Crystal record: Zn2Cd2SSe2Te (Cm)

Zn2Cd2SSe2Te was modelled from Zn4SSe2Te (Cm; itself made from Zn2SeTe by substitution) by replacing 50% of the Zn by Cd in an ordered pattern.

HSE06: hybrid DFT (our DFT code), gave the structure
G0W0@HSE06: many-body GW (VASP), at the HSE06 geometry

Computing times, on virtual CPUs of a shared AMD EPYC server
Method | k-points | One run
HSE06 (our DFT code) | 7×7×4 | 1.7 min on 6 CPUs
HSE06 (VASP) | 4×4×3 | not given
r2SCAN (our DFT code) | 7×7×4 | 2.3 min on 1 CPU
GLLB-SC (GPAW) | 7×7×4 | not given
TASK (GPAW) | 7×7×4 | not given
DD-r2SCANH (VASP) | 4×4×2 | not given
G0W0@HSE06 (VASP) | 3×3×2 | not given
evGW@r2SCAN (VASP) | 3×3×2 | not given
One run is the wall time to compute the 8-atom cell from scratch, at fixed geometry with those k-points, plus any analysis of its bands, orbitals and charges, which differs between methods. One run of DD-r2SCANH (VASP) leaves out the run for its permittivity. Semilocal runs correct the energies, forces and stresses of HSE06 (VASP) for a coarse k-mesh, and a single run's time leaves them out.

The G0W0@HSE06 gap is rough, as its basis and k-mesh aren't fully converged. Spin-orbit coupling is left out of the properties listed below, though the crystal holds Te. The formation energy's elemental references include the S8 molecule.

The crystal is monoclinic (Cm). Its primitive cell in fractional coordinates:
a, b, c = 7.252, 7.252, 7.366 Å; α, β, γ = 99.81°, 99.81°, 33.55°
S 0.9345 0.9345 0.3284
Zn 0.4947 0.4947 0.4733
Zn 0.7611 0.7611 0.2571
Cd 0.235 0.235 0.7415
Cd 0.0077 0.0077 0.035
Se 0.6753 0.6753 0.5294
Se 0.2017 0.2017 0.087
Te 0.4399 0.4399 0.7983

At 0 K, PBEsol in our DFT code finds no imaginary vibration at the zone centre. Its HSE06 energy of mixing from Zn4SSe2Te and Cd4SSe2Te in the Cm structure is +16 meV/atom.

Method | Band gap (eV) | Formation energy (eV/atom) | Volume per atom (Å³)
HSE06 | 1.39 | −0.746 | 26.34
G0W0@HSE06 | 1.82 | n/a | n/a

In HSE06 the gap is direct; the valence edge is mainly Te p; the conduction edge is mainly Zn s, Cd s and Se s. evGW@r2SCAN tends to overestimate gaps. The self-consistent evGW@r2SCAN in the program VASP gives a band gap of 1.86 eV. LDA in the program GPAW disagrees on the band gap, giving 0.24 eV. PBEsol in our DFT code disagrees on the band gap, giving 0.44 eV.